Relaxed structures: MgTeMoO6

In MgTeMoO6, a fraction x of the Mg atoms was replaced by Ca. Every composition used one cell of 18 atoms with 2 of these sites, and the atoms and the lattice relaxed.

CaMgTe2Mo2O12 (P-4), relaxed in rev-vdW-DF2 (VASP):
{"group": "P-4", "cell": {"a": 5.266, "c": 8.925}, "sites": [["Ca", "1a", 0, 0, 0], ["Mg", "1c", 0.5, 0.5, 0], ["Mo", "2g", 0, 0.5, 0.6872], ["O", "4h", 0.1908, 0.7423, 0.7905], ["O", "4h", 0.196, 0.3294, 0.5691], ["O", "4h", 0.2178, 0.6685, 0.1172], ["Te", "2g", 0, 0.5, 0.2569]]}

CaTeMoO6 (P-421m), relaxed in rev-vdW-DF2 (VASP):
{"group": "P-42_1m", "cell": {"a": 5.366, "c": 8.963}, "sites": [["Ca", "2b", 0, 0, 0.5], ["Mo", "2c", 0, 0.5, 0.1849], ["O", "4e", 0.1795, 0.3205, 0.0657], ["O", "4e", 0.1898, 0.6898, 0.6301], ["O", "4e", 0.2137, 0.7137, 0.289], ["Te", "2c", 0, 0.5, 0.7673]]}
